Relaxed structures: CoNi3Si8

Biaxial strain was applied to CoNi3Si8 in the (001) plane. Positive strain is tensile. Indices refer to the conventional cell of the ordered crystal (Cmmm). On the cubic axes of the simpler crystal in which Co and Ni aren't told apart, (001) is of the type {110}. The atoms and the rest of the lattice relaxed, so that the only stress is the imposed one.

CoNi3Si8 (Cmmm), +1% biaxial strain in the (001) plane, relaxed in PBE (VASP):
{"group": "Cmmm", "cell": {"a": 7.739, "b": 10.909, "c": 3.794}, "sites": [["Co", "2b", 0, 0.5, 0], ["Ni", "2a", 0, 0, 0], ["Ni", "4f", 0.25, 0.25, 0.5], ["Si", "4j", 0, 0.1273, 0.5], ["Si", "4j", 0, 0.3769, 0.5], ["Si", "8p", 0.2459, 0.3772, 0]]}

CoNi3Si8 (Cmmm), +2% biaxial strain in the (001) plane, relaxed in PBE (VASP):
{"group": "Cmmm", "cell": {"a": 7.815, "b": 11.017, "c": 3.766}, "sites": [["Co", "2b", 0, 0.5, 0], ["Ni", "2a", 0, 0, 0], ["Ni", "4f", 0.25, 0.25, 0.5], ["Si", "4j", 0, 0.1283, 0.5], ["Si", "4j", 0, 0.376, 0.5], ["Si", "8p", 0.2458, 0.3783, 0]]}

CoNi3Si8 (Cmmm), +3% biaxial strain in the (001) plane, relaxed in PBE (VASP):
{"group": "Cmmm", "cell": {"a": 7.892, "b": 11.125, "c": 3.737}, "sites": [["Co", "2b", 0, 0.5, 0], ["Ni", "2a", 0, 0, 0], ["Ni", "4f", 0.25, 0.25, 0.5], ["Si", "4j", 0, 0.1294, 0.5], ["Si", "4j", 0, 0.375, 0.5], ["Si", "8p", 0.2458, 0.3795, 0]]}

CoNi3Si8 (Cmmm), +3% biaxial strain in the (001) plane, other dimensions held, relaxed in PBE (VASP):
{"group": "Cmmm", "cell": {"a": 7.892, "b": 11.125, "c": 3.82}, "sites": [["Co", "2b", 0, 0.5, 0], ["Ni", "2a", 0, 0, 0], ["Ni", "4f", 0.25, 0.25, 0.5], ["Si", "4j", 0, 0.1279, 0.5], ["Si", "4j", 0, 0.3766, 0.5], ["Si", "8p", 0.2457, 0.378, 0]]}
